Relaxed structures: ScTaRuFe

Films of ScTaRuFe with (110) faces were cut to different thicknesses. Each has the bulk's composition, and bare surfaces. The in-plane lattice was held at the bulk's, and all atoms relaxed.

The (110) surface of ScTaRuFe (F-43m), 4.4 Å film, relaxed in PBEsol (GPAW):
8
Lattice="6.19 0 0 0 4.377 0 0 0 15.186" pbc="T T F"
Sc 3.122 2.189 6.216
Ru 1.402 0 6.605
Ta 6.162 2.189 6.745
Fe 4.788 0 6.761
Ta 3.067 0 8.441
Fe 1.693 2.189 8.425
Ru 4.497 2.189 8.581
Sc 0.027 0 8.97

The (110) surface of ScTaRuFe (F-43m), 4.4 Å film, relaxed in r2SCAN (VASP):
8
Lattice="6.2361 0 0 0 4.4096 0 0 0 15.186" pbc="T T F"
Sc 3.148 2.205 6.2
Ru 1.412 0 6.602
Fe 4.824 0 6.758
Ta 6.206 2.205 6.752
Ta 3.088 0 8.434
Fe 1.706 2.205 8.428
Ru 4.53 2.205 8.584
Sc 0.03 0 8.986

The (110) surface of ScTaRuFe (F-43m), 6.6 Å film, spin-polarized, relaxed in PBEsol (GPAW):
12
Lattice="6.19 0 0 0 4.377 0 0 0 17.372" pbc="T T F"
Sc 3.107 2.189 6.244
Ru 1.505 0 6.602
Fe 4.702 0 6.629
Ta 0.014 2.189 6.633
Sc 0.003 0 8.686
Ta 3.064 0 8.686
Fe 1.558 2.189 8.686
Ru 4.573 2.189 8.686
Fe 4.702 0 10.743
Ta 0.014 2.189 10.739
Ru 1.505 0 10.77
Sc 3.107 2.189 11.128

The (110) surface of ScTaRuFe (F-43m), 6.6 Å film, spin-polarized, relaxed in r2SCAN (VASP) (doubtful):
12
Lattice="6.2361 0 0 0 4.4096 0 0 0 17.372" pbc="T T F"
Sc 3.109 2.205 6.2
Fe 4.729 0 6.49
Ru 1.519 0 6.578
Ta 0.017 2.205 6.573
Sc 0.015 0 8.686
Ta 3.09 0 8.686
Fe 1.567 2.205 8.686
Ru 4.642 2.205 8.686
Ru 1.519 0 10.794
Ta 0.017 2.205 10.799
Fe 4.729 0 10.882
Sc 3.109 2.205 11.172

The (110) surface of ScTaRuFe (F-43m), 8.7 Å film, relaxed in PBEsol (GPAW):
16
Lattice="6.19 0 0 0 4.377 0 0 0 19.558" pbc="T T F"
Sc 3.126 2.189 6.234
Ru 1.476 0 6.594
Fe 4.729 0 6.695
Ta 6.189 2.189 6.658
Ta 3.087 0 8.555
Fe 1.549 2.189 8.639
Ru 4.613 2.189 8.68
Sc 6.183 0 8.761
Sc 3.088 2.189 10.797
Ru 1.518 0 10.878
Fe 4.644 0 10.919
Ta 6.182 2.189 11.003
Ta 3.094 0 12.9
Fe 1.634 2.189 12.863
Ru 4.571 2.189 12.964
Sc 0.031 0 13.324

The (110) surface of ScTaRuFe (F-43m), 8.7 Å film, relaxed in r2SCAN (VASP):
16
Lattice="6.2361 0 0 0 4.4096 0 0 0 19.558" pbc="T T F"
Sc 3.149 2.205 6.203
Ru 1.484 0 6.582
Ta 6.229 2.205 6.639
Fe 4.766 0 6.676
Ta 3.114 0 8.544
Fe 1.56 2.205 8.632
Ru 4.65 2.205 8.666
Sc 6.23 0 8.758
Sc 3.112 2.205 10.8
Ru 1.532 0 10.892
Fe 4.679 0 10.926
Ta 6.232 2.205 11.014
Ta 3.111 0 12.919
Fe 1.648 2.205 12.882
Ru 4.602 2.205 12.976
Sc 0.031 0 13.355
